Relaxed structures: AgAlS2

The crystal structure of AgAlS2 was changed from Ama2 to R3m or I-42d. The composition was held, and the atoms and the lattice relaxed within each structure's symmetry.

AgAlS2 (Ama2), relaxed in LDA (GPAW):
{"group": "Ama2", "cell": {"a": 7.779, "b": 7.85, "c": 10.615}, "sites": [["Ag", "4a", 0, 0, 0.997], ["Ag", "4b", 0.25, 0.2647, 0.2514], ["Al", "4a", 0, 0, 0.4938], ["Al", "4b", 0.25, 0.2826, 0.7506], ["S", "4b", 0.25, 0.0007, 0.1298], ["S", "4b", 0.25, 0.0294, 0.6218], ["S", "8c", 0.0182, 0.2635, 0.8778]]}

AgAlS2 (Ama2), relaxed in r2SCAN (VASP):
{"group": "Ama2", "cell": {"a": 7.912, "b": 8.081, "c": 10.656}, "sites": [["Ag", "4a", 0, 0, 0.9926], ["Ag", "4b", 0.25, 0.2656, 0.2501], ["Al", "4a", 0, 0, 0.495], ["Al", "4b", 0.25, 0.2867, 0.7512], ["S", "4b", 0.25, 0.0362, 0.6213], ["S", "4b", 0.25, 0.4981, 0.6305], ["S", "8c", 0.0228, 0.2701, 0.8796]]}

AgAlS2 (Ama2), relaxed in MS-PBEl (VASP):
{"group": "Ama2", "cell": {"a": 7.963, "b": 8.094, "c": 10.777}, "sites": [["Ag", "4a", 0, 0, 0.9963], ["Ag", "4b", 0.25, 0.2616, 0.2487], ["Al", "4a", 0, 0, 0.4938], ["Al", "4b", 0.25, 0.2845, 0.7519], ["S", "4b", 0.25, 0.0343, 0.6202], ["S", "4b", 0.25, 0.4955, 0.6306], ["S", "8c", 0.0224, 0.2686, 0.8792]]}

AgAlS2 (Ama2), relaxed in B1WC (VASP):
{"group": "Ama2", "cell": {"a": 7.84, "b": 7.965, "c": 10.646}, "sites": [["Ag", "4a", 0, 0, 0.9961], ["Ag", "4b", 0.25, 0.2653, 0.2512], ["Al", "4a", 0, 0, 0.4935], ["Al", "4b", 0.25, 0.2844, 0.7506], ["S", "4b", 0.25, 0.0331, 0.6205], ["S", "4b", 0.25, 0.4994, 0.6309], ["S", "8c", 0.0211, 0.2666, 0.8786]]}

AgAlS2 (Ama2), relaxed in HSE06 (VASP):
{"group": "Ama2", "cell": {"a": 7.939, "b": 8.09, "c": 10.721}, "sites": [["Ag", "4a", 0, 0, 0.9959], ["Ag", "4b", 0.25, 0.262, 0.2501], ["Al", "4a", 0, 0, 0.4931], ["Al", "4b", 0.25, 0.2848, 0.7515], ["S", "4b", 0.25, 0.0349, 0.6194], ["S", "4b", 0.25, 0.4952, 0.6313], ["S", "8c", 0.0234, 0.2693, 0.8793]]}

AgAlS2 (Ama2), relaxed in AM05 (SIESTA):
{"group": "Ama2", "cell": {"a": 7.936, "b": 8.01, "c": 10.677}, "sites": [["Ag", "4a", 0, 0, 0.9983], ["Ag", "4b", 0.25, 0.268, 0.2549], ["Al", "4a", 0, 0, 0.4923], ["Al", "4b", 0.25, 0.2867, 0.7487], ["S", "4b", 0.25, 0.0054, 0.1301], ["S", "4b", 0.25, 0.0334, 0.6203], ["S", "8c", 0.0214, 0.2642, 0.8778]]}

AgAlS2 (R3m), unstable to distortion according to a learned potential, relaxed in PBEsol (VASP):
{"group": "R3m", "cell": {"a": 3.501, "c": 20.326}, "sites": [["Ag", "3a", 0, 0, 0.001], ["Al", "3a", 0, 0, 0.1561], ["S", "3a", 0, 0, 0.421], ["S", "3a", 0, 0, 0.8841]]}

AgAlS2 (R3m), unstable to distortion according to a learned potential, relaxed in AM05 (SIESTA):
{"group": "R3m", "cell": {"a": 3.507, "c": 20.515}, "sites": [["Ag", "3a", 0, 0, 0.001], ["Al", "3a", 0, 0, 0.1561], ["S", "3a", 0, 0, 0.4215], ["S", "3a", 0, 0, 0.8837]]}

AgAlS2 (I-42d), relaxed in MS-PBEl (VASP):
{"group": "I-42d", "cell": {"a": 5.741, "c": 10.467}, "sites": [["Ag", "4a", 0, 0, 0], ["Al", "4b", 0, 0, 0.5], ["S", "8d", 0.205, 0.75, 0.625]]}

AgAlS2 (I-42d), relaxed in B1WC (VASP):
{"group": "I-42d", "cell": {"a": 5.643, "c": 10.368}, "sites": [["Ag", "4a", 0, 0, 0], ["Al", "4b", 0, 0, 0.5], ["S", "8d", 0.2093, 0.75, 0.625]]}

AgAlS2 (I-42d), relaxed in AM05 (SIESTA):
{"group": "I-42d", "cell": {"a": 5.686, "c": 10.417}, "sites": [["Ag", "4a", 0, 0, 0], ["Al", "4b", 0, 0, 0.5], ["S", "8d", 0.2121, 0.75, 0.625]]}
